Relaxed structures: TiMoNiAl5

In TiMoNiAl5, every Al atom was replaced by Co, Ga or Ru. Each began in the structure of TiMoNiAl5, and the atoms and the lattice relaxed within its symmetry.

TiMoNiAl5 (Pmm2), relaxed in PBEsol (VASP):
{"group": "Pmm2", "cell": {"a": 3.626, "b": 3.811, "c": 8.373}, "sites": [["Al", "1a", 0, 0, 0.4765], ["Al", "1b", 0, 0.5, 0.7513], ["Al", "1c", 0.5, 0, 0.2451], ["Al", "1c", 0.5, 0, 0.75], ["Al", "1d", 0.5, 0.5, 0.0284], ["Mo", "1a", 0, 0, 0.9964], ["Ni", "1b", 0, 0.5, 0.2583], ["Ti", "1d", 0.5, 0.5, 0.494]]}

TiMoNiAl5 (Pmm2), relaxed in LDA (GPAW):
{"group": "Pmm2", "cell": {"a": 3.596, "b": 3.776, "c": 8.304}, "sites": [["Al", "1a", 0, 0, 0.4758], ["Al", "1b", 0, 0.5, 0.7511], ["Al", "1c", 0.5, 0, 0.2453], ["Al", "1c", 0.5, 0, 0.7497], ["Al", "1d", 0.5, 0.5, 0.0295], ["Mo", "1a", 0, 0, 0.9965], ["Ni", "1b", 0, 0.5, 0.2584], ["Ti", "1d", 0.5, 0.5, 0.4936]]}

TiMoNiCo5 (Pmm2), spin-polarized, relaxed in PBEsol (VASP):
{"group": "Pmm2", "cell": {"a": 3.532, "b": 3.557, "c": 7.155}, "sites": [["Co", "1a", 0, 0, 0.5005], ["Co", "1b", 0, 0.5, 0.7555], ["Co", "1c", 0.5, 0, 0.2456], ["Co", "1c", 0.5, 0, 0.7541], ["Co", "1d", 0.5, 0.5, 0.9981], ["Mo", "1a", 0, 0, 0.997], ["Ni", "1b", 0, 0.5, 0.248], ["Ti", "1d", 0.5, 0.5, 0.5013]]}

TiMoNiGa5 (Pmm2), relaxed in PBEsol (VASP):
{"group": "Pmm2", "cell": {"a": 3.621, "b": 3.709, "c": 8.551}, "sites": [["Ga", "1a", 0, 0, 0.4641], ["Ga", "1b", 0, 0.5, 0.7503], ["Ga", "1c", 0.5, 0, 0.2476], ["Ga", "1c", 0.5, 0, 0.7509], ["Ga", "1d", 0.5, 0.5, 0.0371], ["Mo", "1a", 0, 0, 0.9933], ["Ni", "1b", 0, 0.5, 0.2557], ["Ti", "1d", 0.5, 0.5, 0.501]]}

TiMoNiRu5 (Pmm2), relaxed in PBEsol (VASP):
{"group": "Pmm2", "cell": {"a": 3.763, "b": 3.773, "c": 7.579}, "sites": [["Mo", "1a", 0, 0, 0.0033], ["Ni", "1b", 0, 0.5, 0.2464], ["Ru", "1a", 0, 0, 0.4948], ["Ru", "1b", 0, 0.5, 0.7556], ["Ru", "1c", 0.5, 0, 0.2484], ["Ru", "1c", 0.5, 0, 0.7555], ["Ru", "1d", 0.5, 0.5, 0.0032], ["Ti", "1d", 0.5, 0.5, 0.4928]]}

TiMoNiRu5 (Pmm2), relaxed in LDA (GPAW):
{"group": "Pmm2", "cell": {"a": 3.732, "b": 3.741, "c": 7.519}, "sites": [["Mo", "1a", 0, 0, 0.0038], ["Ni", "1b", 0, 0.5, 0.2464], ["Ru", "1a", 0, 0, 0.4948], ["Ru", "1b", 0, 0.5, 0.7556], ["Ru", "1c", 0.5, 0, 0.2485], ["Ru", "1c", 0.5, 0, 0.7556], ["Ru", "1d", 0.5, 0.5, 0.0032], ["Ti", "1d", 0.5, 0.5, 0.4921]]}

TiMoNiRu5 (Pmm2), held on the lattice of TiMoNiAl5, relaxed in r2SCAN (VASP):
{"group": "Pmm2", "cell": {"a": 3.634, "b": 3.817, "c": 8.386}, "sites": [["Mo", "1a", 0, 0, 0.019], ["Ni", "1b", 0, 0.5, 0.2496], ["Ru", "1a", 0, 0, 0.5061], ["Ru", "1b", 0, 0.5, 0.7562], ["Ru", "1c", 0.5, 0, 0.2366], ["Ru", "1c", 0.5, 0, 0.758], ["Ru", "1d", 0.5, 0.5, 0.9915], ["Ti", "1d", 0.5, 0.5, 0.4831]]}

TiMoNiRu5 (Pmm2), held on the lattice of TiMoNiAl5, relaxed in PBEsol (VASP):
{"group": "Pmm2", "cell": {"a": 3.626, "b": 3.811, "c": 8.373}, "sites": [["Mo", "1a", 0, 0, 0.0181], ["Ni", "1b", 0, 0.5, 0.2481], ["Ru", "1a", 0, 0, 0.507], ["Ru", "1b", 0, 0.5, 0.7568], ["Ru", "1c", 0.5, 0, 0.2366], ["Ru", "1c", 0.5, 0, 0.7581], ["Ru", "1d", 0.5, 0.5, 0.9914], ["Ti", "1d", 0.5, 0.5, 0.4838]]}
